Relaxed structures: IrCo4Ag3

Films of IrCo4Ag3 with (11-20) faces were cut to different thicknesses. Each has the bulk's composition, and bare surfaces. The in-plane lattice was held at the bulk's, and all atoms relaxed.

IrCo4Ag3 (P3m1), spin-polarized, relaxed in r2SCAN:
{"group": "P3m1", "cell": {"a": 2.7, "c": 17.426}, "sites": [["Ag", "1b", "1/3", "2/3", 0.8176], ["Ag", "1c", "2/3", "1/3", 0.6739], ["Ag", "1c", "2/3", "1/3", 0.9621], ["Co", "1b", "1/3", "2/3", 0.0938], ["Co", "1b", "1/3", "2/3", 0.3078], ["Co", "1c", "2/3", "1/3", 0.1976], ["Co", "1c", "2/3", "1/3", 0.4155], ["Ir", "1b", "1/3", "2/3", 0.5316]]}

The (11-20) surface of IrCo4Ag3 (P3m1), 4.0 Å film, spin-polarized, relaxed in r2SCAN:
24
Lattice="17.4254 0 0 0 4.6766 0 0 0 15.665" pbc="T T F"
Ag 3.209 0.829 6.34
Ag 0.734 3.828 6.366
Ag 5.659 3.89 6.353
Ir 8.017 0.708 6.619
Co 12.028 0.704 6.718
Co 15.945 0.672 6.715
Co 10.066 4.043 6.668
Co 14.039 4.004 6.709
Ag 0.867 1.496 7.833
Ag 5.526 1.565 7.833
Co 14.026 1.632 7.833
Co 10.118 1.703 7.833
Ir 8.022 3.029 7.833
Co 15.931 3.022 7.833
Co 12.026 3.119 7.833
Ag 3.199 3.195 7.833
Co 12.028 0.704 8.947
Co 15.945 0.672 8.95
Ir 8.017 0.708 9.046
Co 10.066 4.043 8.997
Co 14.039 4.004 8.956
Ag 3.209 0.829 9.325
Ag 0.734 3.828 9.299
Ag 5.659 3.89 9.312

The (11-20) surface of IrCo4Ag3 (P3m1), 4.0 Å film, spin-polarized, relaxed in PBEsol:
24
Lattice="17.3164 0 0 0 4.6185 0 0 0 15.665" pbc="T T F"
Ag 3.183 0.815 6.368
Ag 0.711 3.801 6.393
Ag 5.629 3.842 6.368
Ir 7.989 0.666 6.623
Co 11.952 0.651 6.705
Co 10.028 3.985 6.716
Co 13.943 4.006 6.701
Co 15.838 0.696 6.76
Ag 0.854 1.503 7.833
Ag 5.503 1.539 7.833
Co 13.874 1.601 7.833
Co 10.074 1.697 7.833
Ir 7.948 2.96 7.833
Co 12.021 3.036 7.833
Co 15.801 3.011 7.833
Ag 3.178 3.151 7.833
Co 15.838 0.696 8.905
Co 10.028 3.985 8.949
Ir 7.989 0.666 9.042
Co 11.952 0.651 8.96
Co 13.943 4.006 8.964
Ag 3.183 0.815 9.297
Ag 0.711 3.801 9.272
Ag 5.629 3.842 9.297

The (11-20) surface of IrCo4Ag3 (P3m1), 5.3 Å film, spin-polarized, relaxed in r2SCAN:
32
Lattice="17.4254 0 0 0 4.6766 0 0 0 16.9976" pbc="T T F"
Ag 3.198 0.903 6.214
Ag 5.634 3.865 6.216
Ag 0.745 3.867 6.281
Ir 8.008 0.652 6.729
Co 15.987 0.644 6.884
Co 12.055 0.679 6.908
Co 10.082 4.04 6.867
Co 14.027 4.012 6.906
Ag 0.893 1.544 7.712
Ag 5.498 1.518 7.697
Ir 7.921 3.004 7.655
Ag 3.214 3.274 7.665
Co 14.055 1.647 7.767
Co 10.045 1.666 7.772
Co 12.046 3.039 7.789
Co 15.996 3.06 7.799
Co 12.046 0.701 9.209
Co 15.996 0.721 9.198
Co 10.045 4.004 9.225
Co 14.055 3.985 9.231
Ir 7.921 0.666 9.343
Ag 3.214 0.935 9.333
Ag 0.893 3.882 9.286
Ag 5.498 3.856 9.3
Co 10.082 1.701 10.131
Co 14.027 1.674 10.092
Co 12.055 3.018 10.09
Co 15.987 2.982 10.114
Ir 8.008 2.99 10.268
Ag 0.745 1.529 10.717
Ag 5.634 1.527 10.782
Ag 3.198 3.241 10.784

The (11-20) surface of IrCo4Ag3 (P3m1), 5.3 Å film, spin-polarized, relaxed in PBEsol:
32
Lattice="17.3164 0 0 0 4.6185 0 0 0 16.9976" pbc="T T F"
Ag 5.576 3.831 6.249
Ag 3.173 0.891 6.256
Ag 0.757 3.838 6.318
Ir 7.933 0.64 6.761
Co 11.988 0.638 6.938
Co 15.88 0.617 6.93
Co 10.024 4.007 6.908
Co 13.941 3.982 6.927
Ir 7.879 2.964 7.618
Ag 0.88 1.536 7.727
Ag 5.469 1.514 7.72
Ag 3.192 3.23 7.691
Co 9.973 1.637 7.779
Co 13.975 1.65 7.79
Co 11.968 2.967 7.789
Co 15.924 3.007 7.805
Co 11.968 0.657 9.208
Co 15.924 0.698 9.192
Co 9.973 3.946 9.218
Co 13.975 3.96 9.208
Ag 3.192 0.921 9.306
Ag 0.88 3.845 9.27
Ag 5.469 3.823 9.277
Ir 7.879 0.655 9.379
Co 10.024 1.698 10.09
Co 13.941 1.673 10.07
Co 11.988 2.947 10.059
Co 15.88 2.926 10.067
Ir 7.933 2.949 10.236
Ag 0.757 1.528 10.68
Ag 5.576 1.521 10.748
Ag 3.173 3.2 10.742

The (11-20) surface of IrCo4Ag3 (P3m1), 6.7 Å film, spin-polarized, relaxed in r2SCAN:
40
Lattice="17.4254 0 0 0 4.6766 0 0 0 18.3301" pbc="T T F"
Ag 3.195 0.866 6.149
Ag 5.722 3.857 6.172
Ag 0.665 3.87 6.253
Ir 8.056 0.685 6.635
Co 10.102 4.001 6.801
Co 12.084 0.709 6.875
Co 15.907 0.655 6.898
Co 13.989 3.919 6.864
Ag 0.872 1.542 7.649
Ag 5.542 1.522 7.606
Ag 3.221 3.241 7.584
Ir 8.003 3.045 7.75
Co 10.088 1.631 7.881
Co 14.011 1.639 7.925
Co 15.938 3.044 7.923
Co 12.016 3.089 7.925
Co 11.982 0.743 9.165
Ir 7.981 0.775 9.165
Co 16.005 0.845 9.165
Ag 3.236 0.912 9.165
Ag 5.575 3.838 9.165
Ag 0.836 3.875 9.165
Co 10 3.908 9.165
Co 14.072 4.006 9.165
Co 10.088 1.631 10.449
Co 14.011 1.639 10.406
Co 15.938 3.044 10.408
Co 12.016 3.089 10.405
Ir 8.003 3.045 10.58
Ag 0.872 1.542 10.681
Ag 5.542 1.522 10.724
Ag 3.221 3.241 10.746
Co 15.907 0.655 11.432
Co 12.084 0.709 11.455
Co 13.989 3.919 11.466
Co 10.102 4.001 11.529
Ir 8.056 0.685 11.695
Ag 0.665 3.87 12.077
Ag 3.195 0.866 12.181
Ag 5.722 3.857 12.158

The (11-20) surface of IrCo4Ag3 (P3m1), 6.7 Å film, spin-polarized, relaxed in PBEsol:
40
Lattice="17.3164 0 0 0 4.6185 0 0 0 18.3301" pbc="T T F"
Ag 3.171 0.836 6.21
Ag 5.685 3.823 6.227
Ag 0.664 3.821 6.29
Ir 8.03 0.687 6.644
Co 10.076 3.962 6.817
Co 15.796 0.637 6.911
Co 11.984 0.68 6.869
Co 13.902 3.943 6.865
Ag 5.519 1.509 7.639
Ag 3.187 3.18 7.625
Ag 0.838 1.519 7.679
Ir 7.953 3.018 7.771
Co 10.027 1.63 7.896
Co 13.925 1.614 7.939
Co 11.966 3.028 7.948
Co 15.832 3.019 7.92
Co 11.922 0.747 9.165
Ir 7.931 0.764 9.165
Co 15.888 0.773 9.165
Ag 3.203 0.88 9.165
Ag 0.816 3.82 9.165
Ag 5.538 3.799 9.165
Co 9.958 3.867 9.165
Co 13.965 3.903 9.165
Co 10.027 1.63 10.434
Co 13.925 1.614 10.391
Co 11.966 3.028 10.382
Co 15.832 3.019 10.411
Ir 7.953 3.018 10.559
Ag 0.838 1.519 10.651
Ag 5.519 1.509 10.691
Ag 3.187 3.18 10.705
Co 15.796 0.637 11.419
Co 11.984 0.68 11.461
Co 13.902 3.943 11.465
Co 10.076 3.962 11.513
Ir 8.03 0.687 11.687
Ag 0.664 3.821 12.04
Ag 3.171 0.836 12.12
Ag 5.685 3.823 12.103
